Relaxed structures: ZnS

In ZnS, one S atom in 16 was replaced by O, Cl or As. All runs used one cell of 32 atoms, in which the atoms and the lattice relaxed.

ZnS (F-43m), relaxed in PBEsol+D3 (SIESTA):
{"group": "F-43m", "cell": {"a": 5.35}, "sites": [["S", "4c", 0.25, 0.25, 0.25], ["Zn", "4a", 0, 0, 0]]}

O substituting for S in ZnS (F-43m), 1 in 16, relaxed in r2SCAN (VASP):
{"group": "I-43m", "cell": {"a": 10.672}, "sites": [["O", "2a", 0, 0, 0], ["S", "6b", 0, 0, 0.5], ["S", "24g", 0.0002, 0.2456, 0.2456], ["Zn", "8c", 0.1107, 0.1107, 0.1107], ["Zn", "24g", 0.1244, 0.3727, 0.3727]]}

O substituting for S in ZnS (F-43m), 1 in 16, relaxed in PBE (VASP):
{"group": "I-43m", "cell": {"a": 10.789}, "sites": [["O", "2a", 0, 0, 0], ["S", "6b", 0, 0, 0.5], ["S", "24g", 0.0002, 0.2458, 0.2458], ["Zn", "8c", 0.1111, 0.1111, 0.1111], ["Zn", "24g", 0.1247, 0.3728, 0.3728]]}

O substituting for S in ZnS (F-43m), 1 in 16, relaxed in PBEsol+D3 (SIESTA):
{"group": "I-43m", "cell": {"a": 10.594}, "sites": [["O", "2a", 0, 0, 0], ["S", "6b", 0, 0, 0.5], ["S", "24g", 0.0006, 0.2453, 0.2453], ["Zn", "8c", 0.1103, 0.1103, 0.1103], ["Zn", "24g", 0.1244, 0.3723, 0.3723]]}

Cl substituting for S in ZnS (F-43m), 1 in 16, relaxed in PBE (VASP):
{"group": "I-43m", "cell": {"a": 10.992}, "sites": [["Cl", "2a", 0, 0, 0], ["S", "6b", 0, 0, 0.5], ["S", "24g", 0.0014, 0.2508, 0.7492], ["Zn", "8c", 0.1372, 0.1372, 0.1372], ["Zn", "24g", 0.1239, 0.3758, 0.3758]]}

Cl substituting for S in ZnS (F-43m), 1 in 16, relaxed in PBEsol+D3 (SIESTA):
{"group": "I-43m", "cell": {"a": 10.79}, "sites": [["Cl", "2a", 0, 0, 0], ["S", "6b", 0, 0, 0.5], ["S", "24g", 0.0021, 0.2506, 0.7494], ["Zn", "8c", 0.1344, 0.1344, 0.1344], ["Zn", "24g", 0.1233, 0.3755, 0.3755]]}

As substituting for S in ZnS (F-43m), 1 in 16, relaxed in r2SCAN (VASP):
{"group": "I-43m", "cell": {"a": 10.81}, "sites": [["As", "2a", 0, 0, 0], ["S", "6b", 0, 0, 0.5], ["S", "24g", 0.0003, 0.2516, 0.2516], ["Zn", "8c", 0.127, 0.127, 0.127], ["Zn", "24g", 0.124, 0.124, 0.626]]}

As substituting for S in ZnS (F-43m), 1 in 16, relaxed in PBE (VASP):
{"group": "I-43m", "cell": {"a": 10.933}, "sites": [["As", "2a", 0, 0, 0], ["S", "6b", 0, 0, 0.5], ["S", "24g", 0.0001, 0.2516, 0.2516], ["Zn", "8c", 0.1272, 0.1272, 0.1272], ["Zn", "24g", 0.1242, 0.1242, 0.6256]]}

As substituting for S in ZnS (F-43m), 1 in 16, relaxed in PBEsol+D3 (SIESTA):
{"group": "I-43m", "cell": {"a": 10.731}, "sites": [["As", "2a", 0, 0, 0], ["S", "6b", 0, 0, 0.5], ["S", "24g", 0.0005, 0.2518, 0.2518], ["Zn", "8c", 0.1276, 0.1276, 0.1276], ["Zn", "24g", 0.1239, 0.1239, 0.6262]]}
